Relaxed structures: PF4I

In PF4I, every I atom was replaced by Cl or Br. Each began in the structure of PF4I, and the atoms and the lattice relaxed within its symmetry.

PF4I (P4/nmm), unstable to distortion according to a learned potential, relaxed in PBE (VASP):
{"group": "P4/nmm", "origin": 2, "cell": {"a": 6.767, "c": 5.859}, "sites": [["F", "8i", 0.0702, 0.75, 0.8465], ["I", "2c", 0.25, 0.25, 0.6885], ["P", "2a", 0.25, 0.75, 0]]}

PF4Br (P4/nmm), held on the lattice of PF4I, relaxed in PBE (VASP):
{"group": "P4/nmm", "origin": 2, "cell": {"a": 6.771, "c": 5.861}, "sites": [["Br", "2c", 0.25, 0.25, 0.7281], ["F", "8i", 0.0711, 0.75, 0.8462], ["P", "2a", 0.25, 0.75, 0]]}
